Crystal record: TiAuGa2 (P4/mmm)

TiAuGa2 was derived from TiAuAl2 (P4/mmm) by replacing Al by Ga.

Method
Structure relaxed by r2SCAN in our DFT code. Also run on that structure: RPA@r2SCAN (VASP). Relaxed separately: the hybrid HSE06 (our DFT code) and PBEsol (our DFT code).

Computing times, on virtual CPUs of a shared AMD EPYC server
Method | k-points | One run
r2SCAN (our DFT code) | 9×9×9 | 24 s on 1 CPU
r2SCAN (GPAW) | 9×9×9 | not given
PBEsol (our DFT code) | 9×9×9 | 21 s on 1 CPU
r2SCAN+rVV10 (VASP) | 9×9×9 | not given
MS-PBEl (VASP) | 9×9×9 | not given
HSE06 (our DFT code) | 7×7×7 | 31 s on 2 CPUs
RPA@r2SCAN (VASP) | n/a | not given
PBEsol+DMFT (w2dynamics) | 14×14×14 | not given
One run is the wall time to compute the 4-atom cell from scratch, at fixed geometry with those k-points, plus any analysis of its bands, orbitals and charges, which differs between methods. The RPA's time for a cell covers about twenty starts of its program, on the primitive cell and several k-meshes, which count as one run. DMFT's k-points and times are for primitive cells, which can have fewer atoms, and one run covers its bands and all the iterations of its loop.

The RPA's numerical error is about 5 meV per atom in a crystal with a clear gap and 15 in one without, or at times three times that, so it doesn't resolve smaller differences. HSE06 tends to make a metal's bands too wide and its moments too large, so a GGA is often nearer to measurement. The density of states is a broadened average over interpolated bands, and can be 20% or more from the value at the Fermi level itself.

Structure
The crystal is tetragonal (P4/mmm). Its primitive cell in extended XYZ format, in Å:
4
Lattice="4.0679 0 0 0 4.0679 0 0 0 3.8391" pbc="T T T"
Ga 0 2.034 1.92
Ga 2.034 0 1.92
Ti 0 0 0
Au 2.034 2.034 0

Properties
Formation energy (eV/atom): r2SCAN gives −0.430, HSE06 gives −0.426, PBEsol gives −0.468, RPA@r2SCAN gives −0.421
Volume per atom (Å³): r2SCAN gives 15.88, HSE06 gives 15.93, PBEsol gives 15.61
Bulk modulus (GPa): HSE06 gives 130, PBEsol gives 134
Density of states at E_F (states/eV per atom): r2SCAN gives 0.45, HSE06 gives 0.37, PBEsol gives 0.47
Shear modulus (GPa): HSE06 gives 51, PBEsol gives 54
Debye temperature from elasticity (K): HSE06 gives 299, PBEsol gives 306

It has no band gap in r2SCAN, and the states at the Fermi level are mainly Ti d. It has none in HSE06 either. Local-orbital BLYP in the program SIESTA disagrees on the volume per atom, giving 17.42 Å³. Dynamical mean-field theory (PBEsol+DMFT in w2dynamics; U = 3.7 eV and J = 0.57 eV on Ti d) describes the paramagnet at 600 K. Such results depend on U and J. The paramagnet is a Fermi liquid. It has a mass enhancement of 1.2 and no large unscreened d moment.

Stability
At 0 K, r2SCAN finds no imaginary vibration at the zone centre.